Relaxed structures: Sr6N2BiSb

In Sr6N2BiSb, every Sb atom was replaced by P or As. Each began in the structure of Sr6N2BiSb, and the atoms and the lattice relaxed within its symmetry.

Sr6N2BiP (Fm-3m), unstable to distortion according to a learned potential, relaxed in r2SCAN (VASP):
{"group": "Fm-3m", "cell": {"a": 10.296}, "sites": [["Bi", "4b", 0, 0, 0.5], ["N", "8c", 0.25, 0.25, 0.25], ["P", "4a", 0, 0, 0], ["Sr", "24d", 0, 0.25, 0.25]]}

Sr6N2BiP (Fm-3m), unstable to distortion according to a learned potential, relaxed in PBEsol (VASP):
{"group": "Fm-3m", "cell": {"a": 10.202}, "sites": [["Bi", "4b", 0, 0, 0.5], ["N", "8c", 0.25, 0.25, 0.25], ["P", "4a", 0, 0, 0], ["Sr", "24d", 0, 0.25, 0.25]]}

Sr6N2BiAs (Fm-3m), relaxed in r2SCAN (VASP):
{"group": "Fm-3m", "cell": {"a": 10.33}, "sites": [["As", "4a", 0, 0, 0], ["Bi", "4b", 0, 0, 0.5], ["N", "8c", 0.25, 0.25, 0.25], ["Sr", "24d", 0, 0.25, 0.25]]}

Sr6N2BiAs (Fm-3m), relaxed in PBEsol (VASP):
{"group": "Fm-3m", "cell": {"a": 10.236}, "sites": [["As", "4a", 0, 0, 0], ["Bi", "4b", 0, 0, 0.5], ["N", "8c", 0.25, 0.25, 0.25], ["Sr", "24d", 0, 0.25, 0.25]]}

Sr6N2BiAs (Fm-3m), held on the lattice of Sr6N2BiSb, relaxed in r2SCAN (VASP):
{"group": "Fm-3m", "cell": {"a": 10.424}, "sites": [["As", "4a", 0, 0, 0], ["Bi", "4b", 0, 0, 0.5], ["N", "8c", 0.25, 0.25, 0.25], ["Sr", "24d", 0, 0.25, 0.25]]}

Sr6N2BiAs (Fm-3m), held on the lattice of Sr6N2BiSb, relaxed in PBEsol (VASP):
{"group": "Fm-3m", "cell": {"a": 10.321}, "sites": [["As", "4a", 0, 0, 0], ["Bi", "4b", 0, 0, 0.5], ["N", "8c", 0.25, 0.25, 0.25], ["Sr", "24d", 0, 0.25, 0.25]]}
